Computed properties of Na2AuCoO4 (Pm)

The starting structure is a calculated one from the Open Quantum Materials Database.

How was it computed?
VASP relaxed the cell in PBEsol, with PBE PAW potentials (O, Na_pv, Co, Au), a 520 eV cutoff, Gaussian smearing of 0.02 eV. That geometry also served for the hybrid HSE06 (VASP) and local-orbital PBEsol+U (SIESTA; U = 3 eV on Co 3d).

Computing times, on virtual CPUs of a shared Intel Xeon server
Method | k-points | One run
PBEsol (VASP) | 4×4×4 | not given
PBEsol+U (SIESTA) | 4×4×4 | 99 s on 4 CPUs
r2SCAN (VASP) | 4×4×4 | not given
MS1 (VASP) | 4×4×4 | not given
r2SCANh (VASP) | 3×2×2 | not given
HSE06 (VASP) | 3×2×2 | not given
One run is the wall time to compute the 16-atom cell from scratch, at fixed geometry with those k-points, plus any analysis of its bands, orbitals and charges, which differs between methods.

To within 0.02 Å, the relaxed crystal has the higher symmetry Amm2. In a test of crystals so near a higher symmetry, about one in twenty had stopped over 1 meV per atom short of its minimum. Bulk Na2AuCoO4 was computed with one antiparallel order, which can lower its symmetry. At its relaxed geometry under PBEsol, the parallel order ends about 15 meV per magnetic atom higher, and no other order was tried.

What does the calculation predict?
Property | Method and value
Band gap (eV) | PBEsol gives 0.53, HSE06 gives 3.57, PBEsol+U gives 1.75
Formation energy (eV/atom) | PBEsol gives −1.033
Volume per atom (Å³) | PBEsol gives 13.96

In PBEsol the gap is nearly direct; the valence edge is mainly Co d; the conduction edge is mainly Co d and O p. PBEsol+DMFT in the program w2dynamics has no result, as its self-consistent loop didn't settle.

What is known of its stability?
At 0 K, the machine-learned potential CHGNet 0.3.0 finds almost no stiffness against one strain.

Where are the atoms?
data_Na2AuCoO4
_symmetry_space_group_name_H-M 'Pm'
_symmetry_Int_Tables_number 6
_cell_length_a 3.587
_cell_length_b 5.663
_cell_length_c 5.784
_cell_angle_alpha 90
_cell_angle_beta 108.05
_cell_angle_gamma 90
loop_
_atom_site_label
_atom_site_fract_x
_atom_site_fract_y
_atom_site_fract_z
O1 0.4023 0.2253 0.8042
O2 0.171 0.2356 0.3426
Na1 0.999 0 0.9976
Na2 0.5703 0.5 0.1403
Co1 0.284 0 0.5679
Au1 0.2894 0.5 0.5789